Trigonal Hg2Mg3S4Se from first principles

Hg2Mg3S4Se was derived from Hg2Zn3S4Se (R3m; itself made from ZnS by substitution) by replacing Zn by Mg.

How was it computed?
VASP relaxed the cell in PBEsol, with PBE PAW potentials (Mg, S, Se, Hg), a 450 eV cutoff, Gaussian smearing of 0.02 eV. A copy was also relaxed with the machine-learned potential PET-MAD-S 1.6.

Computing times, on virtual CPUs of a shared server
Method | k-points | One run
PBEsol (VASP) | 8×8×8 | 5.5 min on 1 CPU
r2SCAN (VASP) | 8×8×8 | 10 min on 6 CPUs
PET-MAD-S 1.6 | n/a | under 1 s on 1 CPU
One run is the wall time to compute the 10-atom cell from scratch, at fixed geometry with those k-points, plus any analysis of its bands, orbitals and charges, which differs between methods.

Spin-orbit coupling is left out of the properties listed below, though the crystal holds Hg. The formation energy's elemental references include the S8 molecule.

Where are the atoms?
The crystal is trigonal (R3m). Its primitive cell in JSON:
{"lattice_angstrom": [[-2.0581, 3.5648, 0.0], [2.0581, 3.5648, 0.0], [-2.0581, -1.1883, -16.6221]], "species": ["S", "S", "S", "S", "Mg", "Mg", "Mg", "Se", "Hg", "Hg"], "fractional": [[0.3142, 0.3716, 0.0574], [0.9174, 0.1652, 0.2478], [0.5212, 0.9576, 0.4364], [0.7853, 0.4294, 0.644], [0.2652, 0.4697, 0.2045], [0.8681, 0.2639, 0.3958], [0.9945, 0.011, 0.0165], [0.0464, 0.9073, 0.8609], [0.4699, 0.0603, 0.5904], [0.7346, 0.5308, 0.7961]]}

What does the calculation predict?
Band gap (eV): PBEsol gives 0.21
Formation energy (eV/atom): PBEsol gives −0.895, PET-MAD-S 1.6 gives −1.070
Volume per atom (Å³): PBEsol gives 24.39, PET-MAD-S 1.6 gives 24.74
Bulk modulus (GPa): PET-MAD-S 1.6 gives 54

The PBEsol gap is so narrow that the bands may be crossed or inverted. r2SCAN in the program VASP disagrees on the band gap, giving 0.59 eV.

What is known of its stability?
At 0 K, PET-MAD-S 1.6 finds no imaginary vibration in a supercell of 40 atoms.